Orthorhombic Hf2CuPd from first principles

This crystal was built from NbPd (P4/nmm) by replacing Nb by Hf, then making a 3 + 3 superlattice of Pd and Cu (100) planes.

Method
Our DFT code relaxed the cell in r2SCAN, with our DFT code's soft PAW datasets, plane waves to 500 eV, Gaussian smearing of 0.1 eV. A copy was also relaxed with the hybrid HSE06 (our DFT code), PBEsol (our DFT code) and the machine-learned potential PET-OMAD-S.

Computing times, on virtual CPUs of a shared AMD EPYC server
Method | k-points | One run
r2SCAN (our DFT code) | 9×5×3 | 2.6 min on 1 CPU
r2SCAN (VASP) | 9×5×3 | not given
PBEsol (our DFT code) | 9×5×3 | 1.8 min on 1 CPU
MVS (VASP) | 9×5×3 | not given
HSE06 (our DFT code) | 9×5×3 | 2.5 min on 8 CPUs
PET-OMAD-S | n/a | under 1 s on 1 CPU
One run is the wall time to compute the 12-atom cell from scratch, at fixed geometry with those k-points, plus any analysis of its bands, orbitals and charges, which differs between methods.

HSE06 tends to make a metal's bands too wide and its moments too large, so a GGA is often nearer to measurement. The density of states is a broadened average over interpolated bands, and can be 20% or more from the value at the Fermi level itself.

Structure
data_Hf2CuPd
_symmetry_space_group_name_H-M 'Pmm2'
_symmetry_Int_Tables_number 25
_cell_length_a 3.332
_cell_length_b 9.953
_cell_length_c 6.304
_cell_angle_alpha 90
_cell_angle_beta 90
_cell_angle_gamma 90
loop_
_atom_site_label
_atom_site_fract_x
_atom_site_fract_y
_atom_site_fract_z
Hf1 0 0.1632 0.1531
Hf2 0 0.5 0.162
Hf3 0.5 0.3313 0.8421
Hf4 0.5 0 0.8427
Cu1 0 0.1547 0.6051
Pd1 0 0.5 0.6224
Pd2 0.5 0.3187 0.3873
Cu2 0.5 0 0.3978

Properties
Formation energy (eV/atom): r2SCAN gives −0.415, HSE06 gives −0.465, PBEsol gives −0.412, PET-OMAD-S gives −0.415
Volume per atom (Å³): r2SCAN gives 17.42, HSE06 gives 17.71, PBEsol gives 17.04, PET-OMAD-S gives 17.08
Bulk modulus (GPa): PET-OMAD-S gives 134
Density of states within 0.4 eV of E_F (states/eV per atom): r2SCAN gives 0.54, HSE06 gives 0.42, PBEsol gives 0.58

It has no band gap in r2SCAN. It has none in HSE06 either.

Stability
At 0 K, PBEsol finds no imaginary vibration at the zone centre.